Relaxed structures: LaNi2SnSi

In LaNi2SnSi, one Si atom in 5 was replaced by Ga, As or In. All runs used one cell of 25 atoms, in which the atoms and the lattice relaxed.

Ga substituting for Si in LaNi2SnSi (I4mm), 1 in 5, relaxed in PBE:
{"group": "I4", "cell": {"a": 9.648, "c": 10.184}, "sites": [["Ga", "2a", 0, 0, 0.2679], ["La", "2a", 0, 0, 0.6063], ["La", "8c", 0.1003, 0.6983, 0.1107], ["Ni", "4b", 0, 0.5, 0.3326], ["Ni", "8c", 0.1045, 0.1868, 0.8371], ["Ni", "8c", 0.1114, 0.2291, 0.3394], ["Si", "8c", 0.0848, 0.7042, 0.7403], ["Sn", "2a", 0, 0, 0.986], ["Sn", "8c", 0.1029, 0.7011, 0.4662]]}

As substituting for Si in LaNi2SnSi (I4mm), 1 in 5, relaxed in PBE:
{"group": "I4", "cell": {"a": 9.589, "c": 10.249}, "sites": [["As", "2a", 0, 0, 0.2458], ["La", "2a", 0, 0, 0.611], ["La", "8c", 0.0996, 0.702, 0.1104], ["Ni", "4b", 0, 0.5, 0.3357], ["Ni", "8c", 0.1064, 0.2038, 0.8355], ["Ni", "8c", 0.1069, 0.2095, 0.3379], ["Si", "8c", 0.0942, 0.7011, 0.7447], ["Sn", "2a", 0, 0, 0.9614], ["Sn", "8c", 0.0972, 0.7002, 0.4741]]}

In substituting for Si in LaNi2SnSi (I4mm), 1 in 5, relaxed in PBE:
{"group": "I4", "cell": {"a": 9.744, "c": 10.154}, "sites": [["In", "2a", 0, 0, 0.2758], ["La", "2a", 0, 0, 0.6106], ["La", "8c", 0.1, 0.6973, 0.1088], ["Ni", "4b", 0, 0.5, 0.3313], ["Ni", "8c", 0.1093, 0.1845, 0.8366], ["Ni", "8c", 0.1185, 0.2456, 0.345], ["Si", "8c", 0.0763, 0.7062, 0.7381], ["Sn", "2a", 0, 0, 0.9829], ["Sn", "8c", 0.1031, 0.7026, 0.4635]]}
